Relaxed structures: ZrNb2C2

The outermost plane of C on both faces of a (100) film of ZrNb2C2 was replaced by B, Si or Ge. The film has 30 atoms in its cell. They relaxed, at the in-plane lattice that an earlier step gave it.

A (100) film of ZrNb2C2, about 10 Å thick (on the ordered crystal's own axes), relaxed in PBEsol:
30
Lattice="9.8716 0 0 0 4.3478 0 0 0 21.0561" pbc="T T F"
C 1.751 0 6.575
C 8.121 0 6.575
Nb 1.881 2.174 6.632
Zr 4.936 2.174 6.644
Nb 7.991 2.174 6.632
Zr 0 0 8.016
Nb 3.163 0 8.106
Nb 6.709 0 8.106
C 3.348 2.174 8.14
C 6.523 2.174 8.14
C 1.663 0 9.7
C 8.208 0 9.7
Nb 1.864 2.174 9.69
Nb 8.007 2.174 9.69
Zr 4.936 2.174 9.777
Zr 0 0 11.279
Nb 3.071 0 11.366
Nb 6.8 0 11.366
C 3.273 2.174 11.356
C 6.599 2.174 11.356
C 1.587 0 12.916
C 8.284 0 12.916
Nb 1.773 2.174 12.95
Zr 4.936 2.174 13.04
Nb 8.099 2.174 12.95
Zr 0 0 14.412
Nb 3.055 0 14.424
Nb 6.817 0 14.424
C 3.185 2.174 14.481
C 6.687 2.174 14.481

A (100) film of ZrNb2C2, about 10 Å thick (on the ordered crystal's own axes), with B for the outermost C, relaxed in PBEsol:
30
Lattice="9.8716 0 0 0 4.3478 0 0 0 20.9086" pbc="T T F"
B 2.049 0 6.232
B 7.823 0 6.232
Nb 1.67 2.174 6.619
Zr 4.936 2.174 6.638
Nb 8.202 2.174 6.619
Zr 0 0 7.989
Nb 3.209 0 8.082
Nb 6.663 0 8.082
C 3.301 2.174 8.059
C 6.571 2.174 8.059
C 1.658 0 9.627
C 8.214 0 9.627
Nb 1.832 2.174 9.613
Nb 8.039 2.174 9.613
Zr 4.936 2.174 9.714
Zr 0 0 11.195
Nb 3.103 0 11.295
Nb 6.768 0 11.295
C 3.278 2.174 11.282
C 6.594 2.174 11.282
C 1.635 0 12.849
C 8.237 0 12.849
Nb 1.727 2.174 12.827
Nb 8.145 2.174 12.827
Zr 4.936 2.174 12.919
Zr 0 0 14.27
Nb 3.266 0 14.29
Nb 6.606 0 14.29
B 2.887 2.174 14.677
B 6.985 2.174 14.677

A (100) film of ZrNb2C2, about 10 Å thick (on the ordered crystal's own axes), with Si for the outermost C, relaxed in PBEsol:
30
Lattice="9.8716 0 0 0 4.3478 0 0 0 20.9086" pbc="T T F"
Si 2.895 0 5.619
Si 6.977 0 5.619
Zr 4.936 2.174 6.437
Nb 1.806 2.174 6.513
Nb 8.065 2.174 6.513
Zr 0 0 8.044
C 3.305 2.174 8.046
C 6.567 2.174 8.046
Nb 3.266 0 8.161
Nb 6.606 0 8.161
C 1.653 0 9.619
C 8.219 0 9.619
Nb 1.828 2.174 9.619
Nb 8.044 2.174 9.619
Zr 4.936 2.174 9.663
Zr 0 0 11.245
Nb 3.108 0 11.29
Nb 6.763 0 11.29
C 3.283 2.174 11.29
C 6.589 2.174 11.29
Nb 1.67 2.174 12.748
Nb 8.202 2.174 12.748
C 1.631 0 12.862
C 8.241 0 12.862
Zr 4.936 2.174 12.864
Nb 3.13 0 14.396
Nb 6.742 0 14.396
Zr 0 0 14.472
Si 2.041 2.174 15.29
Si 7.83 2.174 15.29

A (100) film of ZrNb2C2, about 10 Å thick (on the ordered crystal's own axes), with Ge for the outermost C, relaxed in PBEsol:
30
Lattice="9.8716 0 0 0 4.3478 0 0 0 20.9086" pbc="T T F"
Ge 2.876 0 5.537
Ge 6.995 0 5.537
Nb 1.76 2.174 6.52
Zr 4.936 2.174 6.451
Nb 8.112 2.174 6.52
C 3.3 2.174 8.032
C 6.572 2.174 8.032
Zr 0 0 8.058
Nb 3.247 0 8.147
Nb 6.624 0 8.147
C 1.652 0 9.631
C 8.22 0 9.631
Nb 1.829 2.174 9.618
Nb 8.042 2.174 9.618
Zr 4.936 2.174 9.653
Zr 0 0 11.256
Nb 3.107 0 11.29
Nb 6.765 0 11.29
C 3.284 2.174 11.278
C 6.588 2.174 11.278
Nb 1.689 2.174 12.761
Nb 8.183 2.174 12.761
C 1.636 0 12.877
C 8.236 0 12.877
Zr 4.936 2.174 12.851
Nb 3.176 0 14.389
Nb 6.695 0 14.389
Zr 0 0 14.458
Ge 2.059 2.174 15.372
Ge 7.812 2.174 15.372
